YLu2Au5 (Amm2)

This crystal was derived from Y3Au5 (P-62m) by replacing 66.7% of the Y by Lu in an ordered pattern.

The DFT code relaxed the cell in PBEsol, with the DFT code's soft PAW datasets, plane waves to 420 eV, Gaussian smearing of 0.1 eV. A copy was also relaxed with the machine-learned potential PET-OMAD-S and r2SCAN.

Computing times, on virtual CPUs of a shared AMD EPYC server
Method | k-points | One run
PBEsol | 6×6×10 | 3 min on 1 CPU
r2SCAN | 6×6×10 | 1.9 min on 1 CPU
PET-OMAD-S | n/a | under 1 s on 1 CPU
One run is the wall time to compute the 8-atom cell from scratch, at fixed geometry with those k-points, plus any analysis of its bands, orbitals and charges, which differs between methods.

The density of states is a broadened average over interpolated bands, and can be 20% or more from the value at the Fermi level itself.

The crystal is orthorhombic (Amm2). Its primitive cell in extended XYZ format, in Å:
8
Lattice="7.2797 -0.0383 0 -3.673 6.2853 0 0 0 3.6478" pbc="T T T"
Lu 4.979 3.868 0
Lu 0.86 6.246 0
Y 1.405 2.433 0
Au 3.678 2.04 1.824
Au -0.073 4.205 1.824
Au -0.835 1.43 1.824
Au 1.656 -0.008 1.824
Au 2.757 4.775 1.824

At 0 K, PBEsol finds no imaginary vibration at the zone centre, though PET-OMAD-S finds a vibration that is very soft or unstable.

Property | PBEsol | PET-OMAD-S | r2SCAN
Formation energy (eV/atom) | −0.803 | −0.771 | −0.869
Volume per atom (Å³) | 20.80 | 20.86 | 21.35
Bulk modulus (GPa) | 110 | 102 | 106
Density of states within 0.4 eV of E_F (states/eV per atom) | 0.54 | n/a | 0.51
Shear modulus (GPa) | 39 | 40 | 37
Debye temperature from elasticity (K) | 202 | 205 | 197

It has no band gap in PBEsol.